Relaxed structures: CaZrGe2Si2

In CaZrGe2Si2, every Ge atom was replaced by Sn or Sb. Each began in the structure of CaZrGe2Si2, and the atoms and the lattice relaxed within its symmetry.

CaZrSn2Si2 (Imm2), held on the lattice of CaZrGe2Si2, relaxed in PBE (VASP):
{"group": "Imm2", "cell": {"a": 3.782, "b": 3.817, "c": 16.914}, "sites": [["Ca", "2b", 0, 0.5, 0.0737], ["Si", "2a", 0, 0, 0.2642], ["Si", "2b", 0, 0.5, 0.5113], ["Sn", "2a", 0, 0, 0.4137], ["Sn", "2b", 0, 0.5, 0.6656], ["Zr", "2a", 0, 0, 0.8155]]}
